Relaxed structures: MoCuAl4

In MoCuAl4, one Al atom in 16 was replaced by Ge, Cd or In. All runs used one cell of 24 atoms, in which the atoms and the lattice relaxed.

MoCuAl4 (I4/mmm), relaxed in HISS:
{"group": "I4/mmm", "cell": {"a": 6.151, "c": 5.509}, "sites": [["Al", "8f", 0.25, 0.25, 0.25], ["Cu", "2b", 0, 0, 0.5], ["Mo", "2a", 0, 0, 0]]}

MoCuAl4 (I4/mmm), relaxed in HSE06:
{"group": "I4/mmm", "cell": {"a": 6.167, "c": 5.522}, "sites": [["Al", "8f", 0.25, 0.25, 0.25], ["Cu", "2b", 0, 0, 0.5], ["Mo", "2a", 0, 0, 0]]}

Ge substituting for Al in MoCuAl4 (I4/mmm), 1 in 16, relaxed in r2SCAN:
{"group": "C2/m", "cell": {"a": 13.988, "b": 8.744, "c": 8.704, "beta": 128.05}, "sites": [["Al", "2a", 0, 0, 0], ["Al", "2b", 0, 0.5, 0], ["Al", "2d", 0, 0.5, 0.5], ["Al", "4e", 0.25, 0.25, 0], ["Al", "4f", 0.25, 0.25, 0.5], ["Al", "4i", 0.2489, 0.5, 0.2463], ["Al", "4i", 0.2497, 0, 0.2519], ["Al", "8j", 0.0003, 0.2525, 0.7521], ["Cu", "4i", 0.1264, 0.5, 0.3762], ["Cu", "4i", 0.1265, 0, 0.8825], ["Ge", "2c", 0, 0, 0.5], ["Mo", "4i", 0.122, 0, 0.3785], ["Mo", "4i", 0.1252, 0.5, 0.8745]]}

Ge substituting for Al in MoCuAl4 (I4/mmm), 1 in 16, relaxed in PBEsol:
{"group": "C2/m", "cell": {"a": 13.951, "b": 8.711, "c": 8.672, "beta": 128.0}, "sites": [["Al", "2a", 0, 0, 0], ["Al", "2c", 0, 0, 0.5], ["Al", "2d", 0, 0.5, 0.5], ["Al", "4e", 0.25, 0.25, 0], ["Al", "4f", 0.25, 0.25, 0.5], ["Al", "4i", 0.249, 0, 0.7465], ["Al", "4i", 0.2496, 0.5, 0.7518], ["Al", "8j", 0.0003, 0.2477, 0.2519], ["Cu", "4i", 0.1263, 0, 0.876], ["Cu", "4i", 0.1265, 0.5, 0.3817], ["Ge", "2b", 0, 0.5, 0], ["Mo", "4i", 0.1221, 0.5, 0.8785], ["Mo", "4i", 0.1251, 0, 0.3743]]}

Ge substituting for Al in MoCuAl4 (I4/mmm), 1 in 16, relaxed in HISS:
{"group": "C2/m", "cell": {"a": 13.955, "b": 8.715, "c": 8.669, "beta": 127.97}, "sites": [["Al", "2a", 0, 0, 0], ["Al", "2c", 0, 0, 0.5], ["Al", "2d", 0, 0.5, 0.5], ["Al", "4e", 0.25, 0.25, 0], ["Al", "4f", 0.25, 0.25, 0.5], ["Al", "4i", 0.2494, 0, 0.7466], ["Al", "4i", 0.2495, 0.5, 0.7511], ["Al", "8j", 0.0002, 0.2475, 0.2519], ["Cu", "4i", 0.1261, 0.5, 0.3806], ["Cu", "4i", 0.1267, 0, 0.8763], ["Ge", "2b", 0, 0.5, 0], ["Mo", "4i", 0.1221, 0.5, 0.8783], ["Mo", "4i", 0.1251, 0, 0.3745]]}

Ge substituting for Al in MoCuAl4 (I4/mmm), 1 in 16, relaxed in HSE06:
{"group": "C2/m", "cell": {"a": 13.995, "b": 8.736, "c": 8.693, "beta": 127.98}, "sites": [["Al", "2a", 0, 0, 0], ["Al", "2c", 0, 0, 0.5], ["Al", "2d", 0, 0.5, 0.5], ["Al", "4e", 0.25, 0.25, 0], ["Al", "4f", 0.25, 0.25, 0.5], ["Al", "4i", 0.2492, 0, 0.7466], ["Al", "4i", 0.2495, 0.5, 0.7512], ["Al", "8j", 0.0002, 0.2475, 0.2521], ["Cu", "4i", 0.1262, 0.5, 0.3809], ["Cu", "4i", 0.1266, 0, 0.8763], ["Ge", "2b", 0, 0.5, 0], ["Mo", "4i", 0.1221, 0.5, 0.8782], ["Mo", "4i", 0.1251, 0, 0.3745]]}

Cd substituting for Al in MoCuAl4 (I4/mmm), 1 in 16, relaxed in r2SCAN:
{"group": "C2/m", "cell": {"a": 14.058, "b": 8.718, "c": 8.847, "beta": 128.08}, "sites": [["Al", "2a", 0, 0, 0], ["Al", "2b", 0, 0.5, 0], ["Al", "2c", 0, 0, 0.5], ["Al", "4e", 0.25, 0.25, 0], ["Al", "4f", 0.25, 0.25, 0.5], ["Al", "4i", 0.2476, 0, 0.745], ["Al", "4i", 0.2486, 0, 0.2439], ["Al", "8j", 0.0006, 0.2519, 0.7568], ["Cd", "2d", 0, 0.5, 0.5], ["Cu", "4i", 0.1226, 0, 0.87], ["Cu", "4i", 0.1264, 0.5, 0.3708], ["Mo", "4i", 0.1245, 0, 0.3723], ["Mo", "4i", 0.1293, 0.5, 0.8896]]}

Cd substituting for Al in MoCuAl4 (I4/mmm), 1 in 16, relaxed in PBEsol:
{"group": "C2/m", "cell": {"a": 14.02, "b": 8.688, "c": 8.81, "beta": 128.08}, "sites": [["Al", "2a", 0, 0, 0], ["Al", "2b", 0, 0.5, 0], ["Al", "2c", 0, 0, 0.5], ["Al", "4e", 0.25, 0.25, 0], ["Al", "4f", 0.25, 0.25, 0.5], ["Al", "4i", 0.2478, 0, 0.745], ["Al", "4i", 0.2494, 0, 0.2454], ["Al", "8j", 0.0006, 0.2518, 0.7564], ["Cd", "2d", 0, 0.5, 0.5], ["Cu", "4i", 0.1229, 0, 0.8706], ["Cu", "4i", 0.1263, 0.5, 0.3713], ["Mo", "4i", 0.1244, 0, 0.3723], ["Mo", "4i", 0.1292, 0.5, 0.889]]}

Cd substituting for Al in MoCuAl4 (I4/mmm), 1 in 16, relaxed in HISS:
{"group": "C2/m", "cell": {"a": 14.043, "b": 8.679, "c": 8.813, "beta": 127.92}, "sites": [["Al", "2a", 0, 0, 0], ["Al", "2b", 0, 0.5, 0], ["Al", "2c", 0, 0, 0.5], ["Al", "4e", 0.25, 0.25, 0], ["Al", "4f", 0.25, 0.25, 0.5], ["Al", "4i", 0.2474, 0, 0.7448], ["Al", "4i", 0.2486, 0, 0.2437], ["Al", "8j", 0.0008, 0.252, 0.7569], ["Cd", "2d", 0, 0.5, 0.5], ["Cu", "4i", 0.1224, 0, 0.8698], ["Cu", "4i", 0.1266, 0.5, 0.3715], ["Mo", "4i", 0.1245, 0, 0.3723], ["Mo", "4i", 0.1294, 0.5, 0.8902]]}

Cd substituting for Al in MoCuAl4 (I4/mmm), 1 in 16, relaxed in HSE06:
{"group": "C2/m", "cell": {"a": 14.077, "b": 8.703, "c": 8.836, "beta": 127.95}, "sites": [["Al", "2a", 0, 0, 0], ["Al", "2b", 0, 0.5, 0], ["Al", "2c", 0, 0, 0.5], ["Al", "4e", 0.25, 0.25, 0], ["Al", "4f", 0.25, 0.25, 0.5], ["Al", "4i", 0.2473, 0, 0.7447], ["Al", "4i", 0.2486, 0, 0.2438], ["Al", "8j", 0.0007, 0.252, 0.7573], ["Cd", "2d", 0, 0.5, 0.5], ["Cu", "4i", 0.1224, 0, 0.8698], ["Cu", "4i", 0.1266, 0.5, 0.3715], ["Mo", "4i", 0.1245, 0, 0.3722], ["Mo", "4i", 0.1295, 0.5, 0.8902]]}

In substituting for Al in MoCuAl4 (I4/mmm), 1 in 16, relaxed in r2SCAN:
{"group": "C2/m", "cell": {"a": 14.095, "b": 8.73, "c": 8.837, "beta": 128.25}, "sites": [["Al", "2a", 0, 0, 0], ["Al", "2b", 0, 0.5, 0], ["Al", "2c", 0, 0, 0.5], ["Al", "4e", 0.25, 0.25, 0], ["Al", "4f", 0.25, 0.25, 0.5], ["Al", "4i", 0.2457, 0, 0.2418], ["Al", "4i", 0.2475, 0, 0.746], ["Al", "8j", 0.0004, 0.25, 0.7598], ["Cu", "4i", 0.1235, 0, 0.8713], ["Cu", "4i", 0.1273, 0.5, 0.3705], ["In", "2d", 0, 0.5, 0.5], ["Mo", "4i", 0.1246, 0, 0.3727], ["Mo", "4i", 0.1276, 0.5, 0.8843]]}

In substituting for Al in MoCuAl4 (I4/mmm), 1 in 16, relaxed in PBEsol:
{"group": "C2/m", "cell": {"a": 14.057, "b": 8.699, "c": 8.802, "beta": 128.23}, "sites": [["Al", "2a", 0, 0, 0], ["Al", "2b", 0, 0.5, 0], ["Al", "2c", 0, 0, 0.5], ["Al", "4e", 0.25, 0.25, 0], ["Al", "4f", 0.25, 0.25, 0.5], ["Al", "4i", 0.2461, 0, 0.2425], ["Al", "4i", 0.2476, 0, 0.746], ["Al", "8j", 0.0004, 0.25, 0.7603], ["Cu", "4i", 0.1237, 0, 0.8714], ["Cu", "4i", 0.1273, 0.5, 0.371], ["In", "2d", 0, 0.5, 0.5], ["Mo", "4i", 0.1245, 0, 0.3727], ["Mo", "4i", 0.1276, 0.5, 0.8841]]}

In substituting for Al in MoCuAl4 (I4/mmm), 1 in 16, relaxed in HISS:
{"group": "C2/m", "cell": {"a": 14.073, "b": 8.695, "c": 8.801, "beta": 128.15}, "sites": [["Al", "2a", 0, 0, 0], ["Al", "2b", 0, 0.5, 0], ["Al", "2c", 0, 0, 0.5], ["Al", "4e", 0.25, 0.25, 0], ["Al", "4f", 0.25, 0.25, 0.5], ["Al", "4i", 0.2461, 0, 0.2424], ["Al", "4i", 0.2477, 0, 0.7459], ["Al", "8j", 0.0005, 0.25, 0.7597], ["Cu", "4i", 0.1237, 0, 0.8715], ["Cu", "4i", 0.1271, 0.5, 0.3713], ["In", "2d", 0, 0.5, 0.5], ["Mo", "4i", 0.1245, 0, 0.3726], ["Mo", "4i", 0.1276, 0.5, 0.8845]]}

In substituting for Al in MoCuAl4 (I4/mmm), 1 in 16, relaxed in HSE06:
{"group": "C2/m", "cell": {"a": 14.109, "b": 8.718, "c": 8.826, "beta": 128.16}, "sites": [["Al", "2a", 0, 0, 0], ["Al", "2b", 0, 0.5, 0], ["Al", "2c", 0, 0, 0.5], ["Al", "4e", 0.25, 0.25, 0], ["Al", "4f", 0.25, 0.25, 0.5], ["Al", "4i", 0.246, 0, 0.2422], ["Al", "4i", 0.2475, 0, 0.7458], ["Al", "8j", 0.0005, 0.25, 0.7602], ["Cu", "4i", 0.1236, 0, 0.8713], ["Cu", "4i", 0.1273, 0.5, 0.3712], ["In", "2d", 0, 0.5, 0.5], ["Mo", "4i", 0.1245, 0, 0.3725], ["Mo", "4i", 0.1277, 0.5, 0.8847]]}
